Relaxed structures: NbO2

In NbO2, every O atom was replaced by Se or Te. Each began in the structure of NbO2, and the atoms and the lattice relaxed within its symmetry.

NbO2 (Fmm2), relaxed in LDA (GPAW):
{"group": "Fmm2", "cell": {"a": 2.899, "b": 9.754, "c": 5.088}, "sites": [["Nb", "4a", 0, 0, 0.0089], ["O", "8c", 0, 0.1184, 0.3287]]}

NbO2 (Fmm2), relaxed in SCAN+rVV10 (VASP):
{"group": "Fmm2", "cell": {"a": 2.938, "b": 9.791, "c": 5.159}, "sites": [["Nb", "4a", 0, 0, 0.9891], ["O", "8c", 0, 0.1194, 0.6723]]}

NbSe2 (Fmm2), relaxed in r2SCAN+D3(BJ) (our DFT code):
{"group": "Fmm2", "cell": {"a": 3.469, "b": 12.913, "c": 5.966}, "sites": [["Nb", "4a", 0, 0, 0.0007], ["Se", "8c", 0, 0.1288, 0.6665]]}

NbSe2 (Fmm2), relaxed in rVV10 (our DFT code):
{"group": "Fmm2", "cell": {"a": 3.516, "b": 12.993, "c": 6.05}, "sites": [["Nb", "4a", 0, 0, 0.0005], ["Se", "8c", 0, 0.1305, 0.6665]]}

NbSe2 (Fmm2), relaxed in SCAN+rVV10 (VASP):
{"group": "Fmm2", "cell": {"a": 3.465, "b": 13.046, "c": 5.966}, "sites": [["Nb", "4a", 0, 0, 0.0006], ["Se", "8c", 0, 0.1276, 0.6665]]}

NbSe2 (Fmm2), relaxed in HSE06+D3(BJ) (our DFT code):
{"group": "Fmm2", "cell": {"a": 3.404, "b": 12.353, "c": 5.833}, "sites": [["Nb", "4a", 0, 0, 0.0015], ["Se", "8c", 0, 0.1347, 0.6661]]}

NbSe2 (Fmm2), relaxed in LDA (SIESTA):
{"group": "Fmm2", "cell": {"a": 3.427, "b": 12.56, "c": 5.894}, "sites": [["Nb", "4a", 0, 0, 0.0007], ["Se", "8c", 0, 0.1338, 0.6665]]}

NbTe2 (Fmm2), unstable to distortion according to a learned potential, relaxed in r2SCAN+D3(BJ) (our DFT code):
{"group": "Fmm2", "cell": {"a": 3.699, "b": 13.878, "c": 6.355}, "sites": [["Nb", "4a", 0, 0, 0.0008], ["Te", "8c", 0, 0.1308, 0.6664]]}

NbTe2 (Fmm2), unstable to distortion according to a learned potential, relaxed in rVV10 (our DFT code):
{"group": "Fmm2", "cell": {"a": 3.753, "b": 14.029, "c": 6.444}, "sites": [["Nb", "4a", 0, 0, 0.9992], ["Te", "8c", 0, 0.1317, 0.3336]]}

NbTe2 (Fmm2), unstable to distortion according to a learned potential, relaxed in LDA (GPAW):
{"group": "Fmm2", "cell": {"a": 3.616, "b": 13.391, "c": 6.209}, "sites": [["Nb", "4a", 0, 0, 0.9989], ["Te", "8c", 0, 0.135, 0.3338]]}

NbTe2 (Fmm2), unstable to distortion according to a learned potential, relaxed in SCAN+rVV10 (VASP):
{"group": "Fmm2", "cell": {"a": 3.675, "b": 13.974, "c": 6.313}, "sites": [["Nb", "4a", 0, 0, 0.0008], ["Te", "8c", 0, 0.1303, 0.6664]]}

NbTe2 (Fmm2), unstable to distortion according to a learned potential, relaxed in HSE06+D3(BJ) (our DFT code):
{"group": "Fmm2", "cell": {"a": 3.604, "b": 13.174, "c": 6.173}, "sites": [["Nb", "4a", 0, 0, 0.0017], ["Te", "8c", 0, 0.1376, 0.6659]]}
